Computed properties of V2TaMoP4 (P-6m2)

V2TaMoP4 was derived from WMoP2 (P-6m2; itself made from MoP by substitution) by making a 2 + 2 superlattice of Mo and Ta (0001) planes, then replacing W by V.

How was it computed?
Structure relaxed by PBE in the program VASP. Relaxed separately: the machine-learned potential MACE-MPA-0.

Computing times, on virtual CPUs of a shared server
Method | k-points | One run
PBE (VASP) | 11×11×1 | 3.7 min on 2 CPUs
r2SCAN+rVV10 (VASP) | 11×11×1 | 35 min on 4 CPUs
MACE-MPA-0 | n/a | under 1 s on 1 CPU
One run is the wall time to compute the 16-atom cell from scratch, at fixed geometry with those k-points, plus any analysis of its bands, orbitals and charges, which differs between methods.

The density of states is a broadened average over interpolated bands, and can be 20% or more from the value at the Fermi level itself. The formation energy's elemental references include orthorhombic P.

Where are the atoms?
The crystal is hexagonal (P-6m2). Its primitive cell in POSCAR format:
V2TaMoP4
1.0
3.2164 0 0
-1.6082 2.7855 0
0 0 25.5986
P Ta Mo V
8 2 2 4
Direct
0.3333 0.6667 0.0552
0.3333 0.6667 0.3095
0.3333 0.6667 0.5639
0.3333 0.6667 0.8096
0.3333 0.6667 0.1905
0.3333 0.6667 0.4448
0.3333 0.6667 0.6904
0.3333 0.6667 0.9361
0 0 0.123
0 0 0.377
0 0 0.6272
0 0 0.8728
0 0 0.9958
0 0 0.25
0 0 0.5042
0 0 0.75

What is known of its stability?
At 0 K, MACE-MPA-0 finds no imaginary vibration in a supercell of 64 atoms.

What does the calculation predict?
Property | Method and value
Formation energy (eV/atom) | PBE gives −0.813, MACE-MPA-0 gives −0.779
Volume per atom (Å³) | PBE gives 14.33, MACE-MPA-0 gives 14.15
Bulk modulus (GPa) | MACE-MPA-0 gives 212
Density of states within 0.4 eV of E_F (states/eV per atom) | PBE gives 0.42

It has no band gap in PBE, and the states at the Fermi level are mainly V d and Mo d.